YIrAl2 (Cmcm)

YIrAl2 was built from YCoAl2 (Cmcm) by replacing Co by Ir.

We optimised the atoms and lattice with plane-wave r2SCAN in our DFT code, keeping the symmetry. For comparison we relaxed it with the hybrid HSE06 (our DFT code), PBEsol (our DFT code) and the machine-learned potential PET-OMat-S.

Computing times, on virtual CPUs of a shared AMD EPYC server
Method | k-points | One run
r2SCAN (our DFT code) | 10×10×5 | 81 s on 1 CPU
PBEsol (our DFT code) | 10×10×5 | 56 s on 1 CPU
LAK (VASP) | 10×10×5 | not given
TM (VASP) | 10×10×5 | not given
HSE06 (our DFT code) | 8×8×4 | 61 s on 4 CPUs
HSE12s (our DFT code) | 8×8×4 | 2.4 min on 4 CPUs
PET-OMat-S | n/a | under 1 s on 1 CPU
One run is the wall time to compute the 8-atom cell from scratch, at fixed geometry with those k-points, plus any analysis of its bands, orbitals and charges, which differs between methods.

HSE06 tends to make a metal's bands too wide and its moments too large, so a GGA is often nearer to measurement. The density of states is a broadened average over interpolated bands, and can be 20% or more from the value at the Fermi level itself.

The crystal is orthorhombic (Cmcm). Its primitive cell in fractional coordinates:
a, b, c = 5.534, 5.534, 7.132 Å; α, β, γ = 90°, 90°, 135.77°
Al 0.6586 0.3414 0.0561
Al 0.3414 0.6586 0.9439
Al 0.3414 0.6586 0.5561
Al 0.6586 0.3414 0.4439
Ir 0.2151 0.7849 0.25
Ir 0.7849 0.2151 0.75
Y 0.9356 0.0644 0.25
Y 0.0644 0.9356 0.75

Property | r2SCAN | HSE06 | PBEsol | PET-OMat-S
Formation energy (eV/atom) | −0.938 | −0.987 | −0.838 | −0.860
Volume per atom (Å³) | 19.05 | 19.01 | 18.58 | 19.12
Bulk modulus (GPa) | n/a | n/a | 104 | 93
Density of states at E_F (states/eV per atom) | 0.58 | 0.49 | 0.64 | n/a
Shear modulus (GPa) | n/a | n/a | 46 | 41
Debye temperature from elasticity (K) | n/a | n/a | 311 | 296
Highest phonon at Γ (cm⁻¹) | 357 | 358 | 352 | 344

It has no band gap in r2SCAN. It has none in HSE06 or HSE12s either.

At 0 K, r2SCAN finds no imaginary vibration at the zone centre.